Mn2CoPd (P4/mmm)

This crystal was built from Fe2CoPd (P4/mmm; itself made from CoFe by substitution) by replacing Fe by Mn.

Method
We optimised the atoms and lattice with plane-wave PBE in GPAW, keeping the symmetry. We then ran LDA (VASP) on the result. For comparison we relaxed it with the machine-learned potential PET-OMat-S.

Computing times, on virtual CPUs of a shared server
Method | k-points | One run
PBE (GPAW) | 13×13×5 | 84 s on 6 CPUs
LDA (VASP) | 13×13×5 | not given
PET-OMat-S | n/a | under 1 s on 1 CPU
One run is the wall time to compute the 4-atom cell from scratch, at fixed geometry with those k-points, plus any analysis of its bands, orbitals and charges, which differs between methods.

The density of states is a broadened average over interpolated bands, and can be 20% or more from the value at the Fermi level itself. In a related crystal, the spin moment per atom still moved on a denser k-mesh. The formation energy's elemental references include antiferromagnetic fcc Mn. The Fermi velocity is from interpolated bands, which at times puts it 10 to 20% too low. The spins were started parallel, and another order may lie lower.

Structure
The crystal is tetragonal (P4/mmm). Its primitive cell in POSCAR format:
Mn2CoPd
1.0
2.9787 0 0
0 2.9787 0
0 0 6.0944
Mn Co Pd
2 1 1
Direct
0 0 0.7718
0 0 0.2282
0.5 0.5 0
0.5 0.5 0.5

Stability
At 0 K, PET-OMat-S finds no imaginary vibration in a supercell of 16 atoms.

Properties
Formation energy (eV/atom): PBE gives −0.060, PET-OMat-S gives −0.101
Spin moment per atom (μB): PBE gives 2.26, LDA gives 2.25
Volume per atom (Å³): PBE gives 13.52, PET-OMat-S gives 13.47
Bulk modulus (GPa): PET-OMat-S gives 152
Density of states at E_F (states/eV per atom): PBE gives 0.48, LDA gives 0.61
Mean Fermi velocity (10⁵ m/s): PBE gives 3.2, LDA gives 2.8

It has no band gap in PBE, and the states at the Fermi level are mainly Mn d and Co d.